Tetragonal RbCaMn4Sb4 from first principles

The starting structure is that of RbCaFe4As4 (P4/mmm), with Fe replaced by Mn, and As replaced by Sb.

Method
VASP relaxed the atoms and the lattice in PBE, with PBE PAW potentials (Ca_pv, Mn_pv, Rb_sv, Sb), a 520 eV cutoff, Gaussian smearing of 0.1 eV and 6×6×2 k-points along the computed cell's own vectors. The spins are collinear and spin–orbit coupling is left out, so no moment has an orbital part. An atom's moment is the part within a sphere round it, so the atoms' moments needn't add up to the cell's. In a test, such moments on V to Ni lay typically 0.2 to 0.4 μB from measured ordered moments. In a test, a search of spin orders like the one below ended with antiparallel spins for three in four known antiferromagnets, and with parallel ones for seven in eight ferromagnets.

Computing times, on virtual CPUs of a shared server
Method | k-points | Work | Runs | Total CPU time
PBE (VASP) | 6×6×2 | 1 cell of 10 atoms, relaxed | 13 | 2.9 h
A total includes any relaxation, mostly from another method's geometry, and further runs for band edges, spin states, other properties or references, whose cells and meshes can differ.

The PBE formation energy is against the pure elements, each relaxed by the same method, and has no fitted corrections. In a test on known compounds, such values lay typically 0.05 eV per atom from measured enthalpies, and over 0.18 in one case of ten. It doesn't show whether the crystal is stable against other compounds.

Structure
The crystal is tetragonal (P4/mmm). Its 10-atom cell in fractional coordinates:
a, b, c = 4.226, 4.226, 14.672 Å; α, β, γ = 90°, 90°, 90°
Ca 0 0 0
Mn 0.5 0 0.7724
Mn 0 0.5 0.7724
Mn 0.5 0 0.2276
Mn 0 0.5 0.2276
Rb 0.5 0.5 0.5
Sb 0 0 0.6601
Sb 0 0 0.3399
Sb 0.5 0.5 0.8864
Sb 0.5 0.5 0.1136

Spin moments in μB, in the same order of atoms:
PBE: 0.00 3.53 −3.53 −3.53 3.53 0.00 0.00 0.00 0.00 0.00

Results
Property | Method and value
Net spin moment of the 10-atom cell | PBE gives 0.00 μB
Formation energy | PBE gives −0.210 eV/atom
Volume | PBE gives 26.21 Å³ per atom

In PBE the state given has antiparallel spins that cancel, and no gap or one of under 0.1 eV. Its spins started with sizes of 4 μB on Mn. The crystal was first relaxed from a start with parallel spins, and two other patterns of signs were then tried at that geometry. The lower lay 199 meV per atom of Mn below the first state, so it was relaxed in its turn and is the one given. The first had parallel spins, with a net moment of 14.01 μB for this cell. An order that wasn't tried may lie lower. The relaxation kept the symmetry of the atoms and their starting spins. Any distortions of under 0.02 Å were then averaged out.